Hexagonal La2NiCuAs2 from first principles

La2NiCuAs2 was derived from Sr2NiCuAs2 (P-6m2) by replacing Sr by Na, then replacing Na by La.

How was it computed?
Structure relaxed by r2SCAN in our DFT code. Relaxed separately: the hybrid HSE06 (our DFT code) and PBEsol (our DFT code).

Computing times, on virtual CPUs of a shared AMD EPYC server
Method | k-points | One run
r2SCAN (our DFT code) | 11×11×4 | 61 s on 1 CPU
r2SCAN (VASP) | 11×11×4 | not given
PBEsol (our DFT code) | 11×11×4 | 36 s on 1 CPU
r2SCAN+rVV10 (our DFT code) | 11×11×4 | 51 s on 1 CPU
TM (VASP) | 11×11×4 | not given
OFR2 (VASP) | 11×11×4 | not given
HSE06 (our DFT code) | 10×10×4 | 87 s on 8 CPUs
PBEsol+DMFT (w2dynamics) | 10×10×4 | not given
One run is the wall time to compute the 6-atom cell from scratch, at fixed geometry with those k-points, plus any analysis of its bands, orbitals and charges, which differs between methods. DMFT's k-points and times are for primitive cells, which can have fewer atoms, and one run covers its bands and all the iterations of its loop.

The properties listed below are for a state with no moment on Ni. HSE06 tends to make a metal's bands too wide and its moments too large, so a GGA is often nearer to measurement. The density of states is a broadened average over interpolated bands, and can be 20% or more from the value at the Fermi level itself.

What does the calculation predict?
Property | Method and value
Formation energy (eV/atom) | r2SCAN gives −1.127, HSE06 gives −1.167, PBEsol gives −1.018
Volume per atom (Å³) | r2SCAN gives 21.09, HSE06 gives 21.05, PBEsol gives 20.38
Bulk modulus (GPa) | r2SCAN gives 96, HSE06 gives 95, PBEsol gives 100
Density of states within 0.4 eV of E_F (states/eV per atom) | r2SCAN gives 0.59, HSE06 gives 0.51, PBEsol gives 0.65
Shear modulus (GPa) | r2SCAN gives 50, HSE06 gives 50, PBEsol gives 50
Debye temperature from elasticity (K) | r2SCAN gives 317, HSE06 gives 316, PBEsol gives 313

It has no band gap in r2SCAN. It has none in HSE06 either. The machine-learned potential SevenNet-l3i5 disagrees on the shear modulus, giving 29 GPa. Dynamical mean-field theory (PBEsol+DMFT in w2dynamics; U = 8.5 eV and J = 0.93 eV on Ni d; a static U of 2 eV on As p; no 4f states) describes the paramagnet at 600 K. Such results depend on U and J, and some true Mott insulators stay metals. The paramagnet is a Fermi liquid. It has a mass enhancement of 1.1 and no large unscreened d moment.

What is known of its stability?
At 0 K, PBEsol finds it unstable, with imaginary vibration at the zone centre (down to 39i cm⁻¹), though local-orbital PBEsol in the program CP2K finds no imaginary vibration at the zone centre.

Where are the atoms?
The crystal is hexagonal (P-6m2). Its primitive cell in POSCAR format:
La2NiCuAs2
1.0
4.1496 0 0
-2.0748 3.5937 0
0 0 8.4874
Ni Cu As La
1 1 2 2
Direct
0.3333 0.6667 0
0.6667 0.3333 0.5
0.3333 0.6667 0.5
0.6667 0.3333 0
0 0 0.2385
0 0 0.7615